Monoclinic WMoSSe3 from first principles

The starting structure is that of WSe2 (P6_3/mmc), with 1/4 of the Se replaced by S and 1/2 of the W replaced by Mo in one ordered arrangement.

The DFT code relaxed the cell in PBE+D3(BJ), with the DFT code's soft PAW datasets, plane waves to 420 eV, Gaussian smearing of 0.02 eV. That geometry also served for the hybrid HSE06.

Computing times, on virtual CPUs of a shared Intel Xeon (Granite Rapids) server
Method | k-points | One run
PBE+D3(BJ) | 8×5×8 | 3.7 min on 4 CPUs
HSE06 | 4×3×4 | 5.7 min on 4 CPUs
One run is the wall time to compute the 12-atom cell from scratch, at fixed geometry with those k-points, plus any analysis of its bands, orbitals and charges, which differs between methods.

The HSE06 k-mesh misses a band edge, which was reached by a step of 0.24 eV along the PBE+D3(BJ) bands. Spin-orbit coupling is left out of the properties listed below, though the crystal holds W. The formation energy's elemental references include the S8 molecule.

Property | Method and value
Band gap (eV) | PBE+D3(BJ) gives 0.81, HSE06 gives 1.30
Formation energy (eV/atom) | PBE+D3(BJ) gives −0.711
Volume per atom (Å³) | PBE+D3(BJ) gives 19.22

In PBE+D3(BJ) the gap is indirect; the valence edge is mainly Mo d and W d; the conduction edge is mainly Mo d and W d.

At 0 K, the machine-learned potential PET-OMat-S+D3(BJ) finds no imaginary vibration in a supercell of 24 atoms.

data_WMoSSe3
_symmetry_space_group_name_H-M 'Cm'
_symmetry_Int_Tables_number 8
_cell_length_a 25.915
_cell_length_b 3.247
_cell_length_c 5.617
_cell_angle_alpha 90
_cell_angle_beta 102.51
_cell_angle_gamma 90
loop_
_atom_site_label
_atom_site_fract_x
_atom_site_fract_y
_atom_site_fract_z
S1 0.435 0 0.1022
S2 0.815 0 0.4815
Se1 0.6917 0 0.0244
Se2 0.3075 0 0.9751
Se3 0.5583 0 0.8911
Se4 0.9426 0 0.611
Se5 0.192 0 0.5242
Se6 0.058 0 0.3905
Mo1 0.125 0 0.7912
Mo2 0.3749 0 0.708
W1 0.8751 0 0.2102
W2 0.625 0 0.2907